Crystal record: Sb2Ga2N3As (Cm)

Sb2Ga2N3As was modelled from In2Ga2N3As (Cm; itself made from GaN by substitution) by replacing In by Sb.

Method
The geometry is from PBE (VASP, 520 eV cutoff) under symmetry constraints. Values from the machine-learned potential PET-OMAD-S follow a separate relaxation.

Computing times, on virtual CPUs of a shared server
Method | k-points | One run
PBE (VASP) | 11×11×6 | 3.8 min on 12 CPUs
PET-OMAD-S | n/a | under 1 s on 1 CPU
One run is the wall time to compute the 8-atom cell from scratch, at fixed geometry with those k-points, plus any analysis of its bands, orbitals and charges, which differs between methods.

An atom moved by 1.5 Å as the cell relaxed, so its bonds may not be those that it was built with. The cell's proportions changed by 48% as it relaxed. The density of states is a broadened average over interpolated bands, and can be 20% or more from the value at the Fermi level itself.

Structure
{"space_group": "Cm (No. 8)", "abc_angstrom": [15.195, 3.387, 6.298], "angles": [90, 97.04, 90], "sites": [["N", "2a", 0.1154, 0, 0.3266], ["N", "2a", 0.4499, 0, 0.1321], ["N", "2a", 0.7813, 0, 0.1973], ["Ga", "2a", 0.6679, 0, 0.2916], ["Ga", "2a", 0.9879, 0, 0.3023], ["As", "2a", 0.9149, 0, 0.6366], ["Sb", "2a", 0.5231, 0, 0.8497], ["Sb", "2a", 0.3097, 0, 0.0138]]}

Properties
Method | Formation energy (eV/atom) | Volume per atom (Å³) | Bulk modulus (GPa) | Density of states at E_F (states/eV per atom)
PBE | 0.122 | 20.11 | n/a | 0.01
PET-OMAD-S | 0.051 | 18.87 | 35 | n/a

It has no band gap in PBE.

Stability
At 0 K, PET-OMAD-S finds no imaginary vibration in a supercell of 16 atoms. In PBE it is unstable against its elements.